Relaxed structures: La2InGe2

In La2InGe2, one In atom in 6 was replaced by Ga, Hg or Pb. All runs used one cell of 30 atoms, in which the atoms and the lattice relaxed.

Ga substituting for In in La2InGe2 (P4/mbm), 1 in 6, relaxed in r2SCAN:
{"group": "P4/m", "cell": {"a": 7.684, "c": 13.366}, "sites": [["Ga", "1a", 0, 0, 0], ["Ge", "4j", 0.1142, 0.382, 0], ["Ge", "8l", 0.1165, 0.3848, 0.3329], ["In", "1c", 0.5, 0.5, 0], ["In", "2g", 0, 0, 0.3329], ["In", "2h", 0.5, 0.5, 0.332], ["La", "4k", 0.1808, 0.6805, 0.5], ["La", "8l", 0.1788, 0.6833, 0.1654]]}

Ga substituting for In in La2InGe2 (P4/mbm), 1 in 6, relaxed in PBEsol:
{"group": "P4/m", "cell": {"a": 7.533, "c": 13.287}, "sites": [["Ga", "1a", 0, 0, 0], ["Ge", "4j", 0.1162, 0.3784, 0], ["Ge", "8l", 0.1189, 0.3819, 0.3329], ["In", "1c", 0.5, 0.5, 0], ["In", "2g", 0, 0, 0.3331], ["In", "2h", 0.5, 0.5, 0.3318], ["La", "4k", 0.1796, 0.679, 0.5], ["La", "8l", 0.1774, 0.6819, 0.1655]]}

Hg substituting for In in La2InGe2 (P4/mbm), 1 in 6, relaxed in r2SCAN:
{"group": "P4/m", "cell": {"a": 7.736, "c": 13.287}, "sites": [["Ge", "4j", 0.1174, 0.3887, 0], ["Ge", "8l", 0.1156, 0.3853, 0.333], ["Hg", "1a", 0, 0, 0], ["In", "1c", 0.5, 0.5, 0], ["In", "2g", 0, 0, 0.3301], ["In", "2h", 0.5, 0.5, 0.3329], ["La", "4k", 0.1803, 0.6819, 0.5], ["La", "8l", 0.1803, 0.6823, 0.1657]]}

Hg substituting for In in La2InGe2 (P4/mbm), 1 in 6, relaxed in PBEsol:
{"group": "P4/m", "cell": {"a": 7.563, "c": 13.244}, "sites": [["Ge", "4j", 0.1184, 0.3826, 0], ["Ge", "8l", 0.1184, 0.3821, 0.3331], ["Hg", "1a", 0, 0, 0], ["In", "1c", 0.5, 0.5, 0], ["In", "2g", 0, 0, 0.3303], ["In", "2h", 0.5, 0.5, 0.3333], ["La", "4k", 0.1789, 0.6803, 0.5], ["La", "8l", 0.1793, 0.6798, 0.1662]]}

Pb substituting for In in La2InGe2 (P4/mbm), 1 in 6, relaxed in r2SCAN:
{"group": "P4/m", "cell": {"a": 7.731, "c": 13.362}, "sites": [["Ge", "4j", 0.1194, 0.3894, 0], ["Ge", "8l", 0.1157, 0.3851, 0.3337], ["In", "1c", 0.5, 0.5, 0], ["In", "2g", 0, 0, 0.3323], ["In", "2h", 0.5, 0.5, 0.3343], ["La", "4k", 0.1807, 0.6811, 0.5], ["La", "8l", 0.1805, 0.6805, 0.1676], ["Pb", "1a", 0, 0, 0]]}

Pb substituting for In in La2InGe2 (P4/mbm), 1 in 6, relaxed in PBEsol:
{"group": "P4/m", "cell": {"a": 7.591, "c": 13.258}, "sites": [["Ge", "4j", 0.1217, 0.3873, 0], ["Ge", "8l", 0.118, 0.3825, 0.3337], ["In", "1c", 0.5, 0.5, 0], ["In", "2g", 0, 0, 0.3325], ["In", "2h", 0.5, 0.5, 0.334], ["La", "4k", 0.1797, 0.6798, 0.5], ["La", "8l", 0.1794, 0.6797, 0.1675], ["Pb", "1a", 0, 0, 0]]}
